Relaxed structures: RbKNaSb

Films of RbKNaSb with (110) faces were cut to different thicknesses. Each has the bulk's composition, and bare surfaces. The in-plane lattice was held at the bulk's, and all atoms relaxed.

RbKNaSb (F-43m), relaxed in HSE06 (our DFT code):
{"group": "F-43m", "cell": {"a": 8.228}, "sites": [["K", "4c", 0.25, 0.25, 0.25], ["Na", "4d", 0.25, 0.25, 0.75], ["Rb", "4a", 0, 0, 0], ["Sb", "4b", 0, 0, 0.5]]}

RbKNaSb (F-43m), relaxed in WC (SIESTA):
{"group": "F-43m", "cell": {"a": 8.17}, "sites": [["K", "4c", 0.25, 0.25, 0.25], ["Na", "4d", 0.25, 0.25, 0.75], ["Rb", "4a", 0, 0, 0], ["Sb", "4b", 0, 0, 0.5]]}

The (110) surface of RbKNaSb (F-43m), 5.8 Å film, relaxed in HSE06 (our DFT code):
8
Lattice="8.2275 0 0 0 5.8178 0 0 0 15.8757" pbc="T T F"
Rb 3.591 2.909 5.985
K 6.77 0 6.07
Sb 0.262 2.909 7.195
Na 1.719 0 7.298
Na 5.833 2.909 8.578
Sb 4.375 0 8.681
K 2.656 2.909 9.806
Rb 7.704 0 9.89

The (110) surface of RbKNaSb (F-43m), 5.8 Å film, relaxed in PBEsol (our DFT code):
8
Lattice="8.1345 0 0 0 5.7519 0 0 0 15.8757" pbc="T T F"
Rb 3.567 2.876 6.01
K 6.675 0 6.077
Sb 0.258 2.876 7.196
Na 1.701 0 7.268
Na 5.768 2.876 8.608
Sb 4.325 0 8.68
K 2.608 2.876 9.799
Rb 7.635 0 9.865

The (110) surface of RbKNaSb (F-43m), 5.8 Å film, relaxed in r2SCAN (our DFT code):
8
Lattice="8.1993 0 0 0 5.7978 0 0 0 15.8757" pbc="T T F"
Rb 3.605 2.899 5.994
K 6.735 0 6.062
Sb 0.251 2.899 7.181
Na 1.708 0 7.28
Na 5.807 2.899 8.595
Sb 4.351 0 8.694
K 2.635 2.899 9.813
Rb 7.705 0 9.882

The (110) surface of RbKNaSb (F-43m), 8.6 Å film, relaxed in HSE06 (our DFT code):
12
Lattice="8.2275 0 0 0 5.8178 0 0 0 18.7514" pbc="T T F"
K 7.266 0 4.863
Rb 4.189 2.909 6.473
Sb 8.13 2.909 6.549
Na 1.662 0 7.08
Sb 3.893 0 9.376
Rb 7.438 0 9.376
K 1.88 2.909 9.376
Na 6.002 2.909 9.376
Na 1.662 0 11.672
Sb 8.13 2.909 12.203
Rb 4.189 2.909 12.279
K 7.266 0 13.888

The (110) surface of RbKNaSb (F-43m), 8.6 Å film, relaxed in PBEsol (our DFT code):
12
Lattice="8.1345 0 0 0 5.7519 0 0 0 18.7514" pbc="T T F"
K 7.134 0 4.93
Rb 4.144 2.876 6.496
Sb 8.033 2.876 6.593
Na 1.66 0 7.069
Sb 3.87 0 9.376
Rb 7.385 0 9.376
K 1.872 2.876 9.376
Na 5.939 2.876 9.376
Na 1.66 0 11.683
Sb 8.033 2.876 12.158
Rb 4.144 2.876 12.256
K 7.134 0 13.821

The (110) surface of RbKNaSb (F-43m), 8.6 Å film, relaxed in r2SCAN (our DFT code):
12
Lattice="8.1993 0 0 0 5.7978 0 0 0 18.7514" pbc="T T F"
K 7.222 0 4.862
Rb 4.161 2.899 6.486
Sb 8.115 2.899 6.557
Na 1.651 0 7.072
Sb 3.886 0 9.376
Rb 7.437 0 9.376
K 1.889 2.899 9.376
Na 5.985 2.899 9.376
Na 1.651 0 11.68
Sb 8.115 2.899 12.194
Rb 4.161 2.899 12.265
K 7.222 0 13.889

The (110) surface of RbKNaSb (F-43m), 11.5 Å film, relaxed in HSE06 (our DFT code):
16
Lattice="8.2275 0 0 0 5.8178 0 0 0 21.6271" pbc="T T F"
K 6.644 0 5.854
Rb 3.816 2.909 6.013
Sb 0.163 2.909 6.614
Na 1.775 0 6.749
Na 5.989 2.909 8.7
Sb 4.278 0 8.84
K 2.122 2.909 9.421
Rb 8.123 0 9.455
K 6.236 0 12.206
Rb 4.009 2.909 12.172
Sb 0.164 2.909 12.787
Na 1.875 0 12.927
Na 5.889 2.909 14.878
Sb 4.276 0 15.013
Rb 7.93 0 15.614
K 2.53 2.909 15.773

The (110) surface of RbKNaSb (F-43m), 11.5 Å film, relaxed in PBEsol (our DFT code):
16
Lattice="8.1345 0 0 0 5.7519 0 0 0 21.6271" pbc="T T F"
K 6.543 0 5.92
Rb 3.808 2.876 6.156
Sb 0.146 2.876 6.686
Na 1.757 0 6.76
Na 5.946 2.876 8.841
Sb 4.212 0 8.917
Rb 8.043 0 9.452
K 2.082 2.876 9.468
K 6.149 0 12.159
Rb 3.976 2.876 12.175
Sb 0.145 2.876 12.71
Na 1.879 0 12.786
Sb 4.213 0 14.941
Na 5.825 2.876 14.867
Rb 7.875 0 15.471
K 2.476 2.876 15.707

The (110) surface of RbKNaSb (F-43m), 11.5 Å film, relaxed in r2SCAN (our DFT code):
16
Lattice="8.1993 0 0 0 5.7978 0 0 0 21.6271" pbc="T T F"
K 6.606 0 5.876
Rb 3.826 2.899 6.067
Sb 0.155 2.899 6.642
Na 1.759 0 6.767
Na 5.978 2.899 8.749
Sb 4.253 0 8.887
Rb 8.117 0 9.482
K 2.103 2.899 9.452
Rb 4.017 2.899 12.145
K 6.202 0 12.175
Sb 0.154 2.899 12.74
Na 1.878 0 12.878
Na 5.859 2.899 14.86
Sb 4.255 0 14.985
Rb 7.926 0 15.56
K 2.507 2.899 15.751

The (110) surface of RbKNaSb (F-43m), 11.5 Å film, relaxed in WC (SIESTA):
16
Lattice="8.1695 0 0 0 5.7767 0 0 0 21.6271" pbc="T T F"
K 6.532 0 5.998
Rb 3.85 2.888 6.233
Na 1.748 0 6.725
Sb 0.136 2.888 6.654
Sb 4.215 0 8.937
Na 6.023 2.888 8.893
Rb 8.104 0 9.469
K 2.07 2.888 9.462
K 6.155 0 12.165
Rb 4.019 2.888 12.158
Na 1.938 0 12.734
Sb 0.13 2.888 12.69
Na 5.833 2.888 14.902
Sb 4.221 0 14.973
Rb 7.934 0 15.394
K 2.447 2.888 15.629

The (110) surface of RbKNaSb (F-43m), 14.4 Å film, relaxed in HSE06 (our DFT code):
20
Lattice="8.2275 0 0 0 5.8178 0 0 0 24.5028" pbc="T T F"
K 8.031 0 4.101
Sb 0.401 2.909 5.98
Rb 4.625 2.909 6.353
Na 2.113 0 6.739
Rb 7.447 0 8.391
K 1.736 2.909 9.192
Sb 3.915 0 9.316
Na 5.721 2.909 9.849
Na 1.232 0 12.251
K 5.903 0 12.251
Rb 3.389 2.909 12.251
Sb 7.886 2.909 12.251
Na 5.721 2.909 14.654
Sb 3.915 0 15.187
K 1.736 2.909 15.311
Rb 7.447 0 16.112
Na 2.113 0 17.764
Rb 4.625 2.909 18.15
Sb 0.401 2.909 18.523
K 8.031 0 20.402

The (110) surface of RbKNaSb (F-43m), 14.4 Å film, relaxed in PBEsol (our DFT code):
20
Lattice="8.1345 0 0 0 5.7519 0 0 0 24.5028" pbc="T T F"
K 7.837 0 4.25
Sb 0.333 2.876 6.113
Rb 4.563 2.876 6.438
Na 2.082 0 6.793
Rb 7.387 0 8.497
K 1.728 2.876 9.253
Sb 3.871 0 9.367
Na 5.702 2.876 9.841
Na 1.296 0 12.251
K 5.87 0 12.251
Rb 3.409 2.876 12.251
Sb 7.828 2.876 12.251
Na 5.702 2.876 14.662
Sb 3.871 0 15.136
K 1.728 2.876 15.25
Rb 7.387 0 16.005
Na 2.082 0 17.71
Rb 4.563 2.876 18.065
Sb 0.333 2.876 18.39
K 7.837 0 20.253

The (110) surface of RbKNaSb (F-43m), 14.4 Å film, relaxed in r2SCAN (our DFT code):
20
Lattice="8.1993 0 0 0 5.7978 0 0 0 24.5028" pbc="T T F"
K 7.963 0 4.142
Sb 0.379 2.899 6.035
Rb 4.587 2.899 6.378
Na 2.083 0 6.757
Rb 7.463 0 8.481
K 1.741 2.899 9.23
Sb 3.895 0 9.334
Na 5.712 2.899 9.834
Na 1.277 0 12.251
K 5.887 0 12.251
Rb 3.418 2.899 12.251
Sb 7.864 2.899 12.251
Na 5.712 2.899 14.669
Sb 3.895 0 15.169
K 1.741 2.899 15.273
Rb 7.463 0 16.022
Na 2.083 0 17.746
Rb 4.587 2.899 18.125
Sb 0.379 2.899 18.468
K 7.963 0 20.361
